Relaxed structures: Sc3BPb

In Sc3BPb, every Pb atom was replaced by In, Sn, Tl or Bi. Each began in the structure of Sc3BPb, and the atoms and the lattice relaxed within its symmetry.

Sc3BPb (Pm-3m), relaxed in r2SCAN+rVV10 (VASP):
{"group": "Pm-3m", "cell": {"a": 4.67}, "sites": [["B", "1b", 0.5, 0.5, 0.5], ["Pb", "1a", 0, 0, 0], ["Sc", "3c", 0, 0.5, 0.5]]}

Sc3BBi (Pm-3m), relaxed in PBE (VASP):
{"group": "Pm-3m", "cell": {"a": 4.689}, "sites": [["B", "1b", 0.5, 0.5, 0.5], ["Bi", "1a", 0, 0, 0], ["Sc", "3c", 0, 0.5, 0.5]]}

Sc3BBi (Pm-3m), relaxed in r2SCAN+rVV10 (VASP):
{"group": "Pm-3m", "cell": {"a": 4.67}, "sites": [["B", "1b", 0.5, 0.5, 0.5], ["Bi", "1a", 0, 0, 0], ["Sc", "3c", 0, 0.5, 0.5]]}
